Relaxed structures: AlInGa4P4As2

Biaxial strain was applied to AlInGa4P4As2 in the (100) plane. Positive strain is tensile. Indices refer to the conventional cell of the ordered crystal (Cm). The atoms and the rest of the lattice relaxed, so that the only stress is the imposed one.

AlInGa4P4As2 (Cm), -2% biaxial strain in the (100) plane, relaxed in PBEsol:
{"group": "Cm", "cell": {"a": 6.889, "b": 11.619, "c": 6.704, "beta": 109.16}, "sites": [["Al", "2a", 0.0035, 0, 0.9916], ["As", "2a", 0.1077, 0, 0.3701], ["As", "2a", 0.1309, 0.5, 0.897], ["Ga", "4b", 0.4953, 0.1742, 0.0019], ["Ga", "4b", 0.4957, 0.329, 0.5024], ["In", "2a", 0.0019, 0.5, 0.4936], ["P", "4b", 0.128, 0.167, 0.8734], ["P", "4b", 0.1341, 0.3231, 0.3711]]}

AlInGa4P4As2 (Cm), -1% biaxial strain in the (100) plane, relaxed in PBEsol:
{"group": "Cm", "cell": {"a": 6.863, "b": 11.738, "c": 6.773, "beta": 109.41}, "sites": [["Al", "2a", 0.0044, 0, 0.9925], ["As", "2a", 0.107, 0, 0.3699], ["As", "2a", 0.1294, 0.5, 0.8963], ["Ga", "4b", 0.496, 0.1741, 0.0023], ["Ga", "4b", 0.4971, 0.3292, 0.5025], ["In", "2a", 0.004, 0.5, 0.4944], ["P", "4b", 0.1264, 0.1669, 0.873], ["P", "4b", 0.1331, 0.3231, 0.3707]]}

AlInGa4P4As2 (Cm), +1% biaxial strain in the (100) plane, relaxed in PBEsol:
{"group": "Cm", "cell": {"a": 6.816, "b": 11.975, "c": 6.909, "beta": 109.93}, "sites": [["Al", "2a", 0.4936, 0.5, 0.0061], ["As", "2a", 0.373, 0, 0.1053], ["As", "2a", 0.3949, 0.5, 0.6308], ["Ga", "4b", 0.0006, 0.1707, 0.4972], ["Ga", "4b", 0.0023, 0.3259, 0.997], ["In", "2a", 0.4926, 0, 0.5044], ["P", "4b", 0.369, 0.1767, 0.6299], ["P", "4b", 0.376, 0.3331, 0.1276]]}

AlInGa4P4As2 (Cm), +2% biaxial strain in the (100) plane, relaxed in PBEsol:
{"group": "Cm", "cell": {"a": 6.795, "b": 12.093, "c": 6.978, "beta": 110.19}, "sites": [["Al", "2a", 0.4927, 0.5, 0.0055], ["As", "2a", 0.3741, 0, 0.106], ["As", "2a", 0.396, 0.5, 0.6312], ["Ga", "4b", 0.0014, 0.3259, 0.9967], ["Ga", "4b", 0.4996, 0.3294, 0.4971], ["In", "2a", 0.4912, 0, 0.5038], ["P", "4b", 0.37, 0.1766, 0.6301], ["P", "4b", 0.377, 0.3332, 0.1278]]}

AlInGa4P4As2 (Cm), +2% biaxial strain in the (100) plane, other dimensions held, relaxed in PBEsol:
{"group": "Cm", "cell": {"a": 6.856, "b": 12.093, "c": 6.978, "beta": 110.05}, "sites": [["Al", "2a", 0.4935, 0.5, 0.0058], ["As", "2a", 0.3731, 0, 0.1058], ["As", "2a", 0.395, 0.5, 0.6308], ["Ga", "4b", 0.0005, 0.1707, 0.4974], ["Ga", "4b", 0.0019, 0.326, 0.9969], ["In", "2a", 0.4924, 0, 0.5041], ["P", "4b", 0.3694, 0.1765, 0.6298], ["P", "4b", 0.3763, 0.3332, 0.1276]]}
